Relaxed structures: TaMoC2

In TaMoC2, every Ta atom was replaced by Ti, Zr or Hf. Each began in the structure of TaMoC2, and the atoms and the lattice relaxed within its symmetry.

ZrMoC2 (P4/mmm), unstable to distortion according to a learned potential, relaxed in PBEsol (VASP):
{"group": "P4/mmm", "cell": {"a": 3.183, "c": 4.46}, "sites": [["C", "1b", 0, 0, 0.5], ["C", "1c", 0.5, 0.5, 0], ["Mo", "1a", 0, 0, 0], ["Zr", "1d", 0.5, 0.5, 0.5]]}

HfMoC2 (P4/mmm), unstable to distortion according to a learned potential, relaxed in PBEsol (VASP):
{"group": "P4/mmm", "cell": {"a": 3.16, "c": 4.436}, "sites": [["C", "1b", 0, 0, 0.5], ["C", "1c", 0.5, 0.5, 0], ["Hf", "1d", 0.5, 0.5, 0.5], ["Mo", "1a", 0, 0, 0]]}

HfMoC2 (P4/mmm), held on the lattice of TaMoC2, relaxed in PBEsol (VASP):
{"group": "P4/mmm", "cell": {"a": 3.105, "c": 4.391}, "sites": [["C", "1b", 0, 0, 0.5], ["C", "1c", 0.5, 0.5, 0], ["Hf", "1d", 0.5, 0.5, 0.5], ["Mo", "1a", 0, 0, 0]]}
